Ag2Cu3F8 (C2/m)

The starting structure is a calculated one from the Alexandria database (agm005618952).

r2SCAN: meta-GGA DFT (our DFT code), gave the structure
HSE06: hybrid DFT (our DFT code), at the r2SCAN geometry
PBEsol: plane-wave DFT (our DFT code), relaxed for itself

Computing times, on virtual CPUs of a shared AMD EPYC server
Method | k-points | One run
r2SCAN (our DFT code) | 5×5×4 | 2 min on 1 CPU
r2SCAN (VASP) | 5×5×4 | not given
PBEsol (our DFT code) | 5×5×4 | 80 s on 1 CPU
r2SCAN+rVV10 (our DFT code) | 5×5×4 | 62 s on 1 CPU
HSE12s (our DFT code) | 3×3×2 | 71 s on 2 CPUs
HSE06 (our DFT code) | 3×3×2 | 59 s on 2 CPUs
PBEsol+DMFT (w2dynamics) | 6×6×6 | not given
One run is the wall time to compute the 13-atom cell from scratch, at fixed geometry with those k-points, plus any analysis of its bands, orbitals and charges, which differs between methods. DMFT's k-points and times are for primitive cells, which can have fewer atoms, and one run covers its bands and all the iterations of its loop.

Bulk Ag2Cu3F8 was computed with parallel spins. At its relaxed geometry under PBEsol, the lower of two antiparallel starts ends within 15 meV per magnetic atom, so the true order is left open.

Property | r2SCAN | HSE06 | PBEsol
Band gap (eV) | 0.79 | 3.55 | 0.00
Formation energy (eV/atom) | −1.572 | n/a | −1.242
Spin moment per atom (μB) | 0.23 | 0.23 | 0.23
Volume per atom (Å³) | 13.70 | n/a | 13.47
Bulk modulus (GPa) | n/a | n/a | 36
Shear modulus (GPa) | n/a | n/a | 7

In r2SCAN the valence edge is mainly Cu d, F p and Ag d; the conduction edge is mainly Cu d. The machine-learned potential SevenNet-l3i5 has no result, as it relaxes the parent to another structure. Dynamical mean-field theory (PBEsol+DMFT in w2dynamics; U = 9.4 eV and J = 0.98 eV on Cu d; a static U of 12 eV on F p) describes the paramagnet at 600 K. Such results depend on U and J, and a gap is typically 0.6 eV off. The paramagnet is an insulator, whose states are 1% Cu d just below the gap and 45% just above. It has a gap of about 2.9 eV and unscreened d moments of up to 1.0 μB.

At 0 K, PBEsol finds no imaginary vibration at the zone centre.

The crystal is monoclinic (C2/m). Its primitive cell in extended XYZ format, in Å:
13
Lattice="5.2995 -2.9327 0.0671 5.2995 2.9327 0.0671 -0.6668 0 5.7205" pbc="T T T"
F 0.658 0 3.682
F 9.274 0 2.173
F 3.953 0 2.176
F 5.979 0 3.678
F 6.232 -1.616 1.058
F 3.7 1.616 4.797
F 3.7 -1.616 4.797
F 6.232 1.616 1.058
Cu 0 0 0
Cu 4.966 -1.459 2.927
Cu 4.966 1.459 2.927
Ag 2.277 0 5.72
Ag 7.655 0 0.134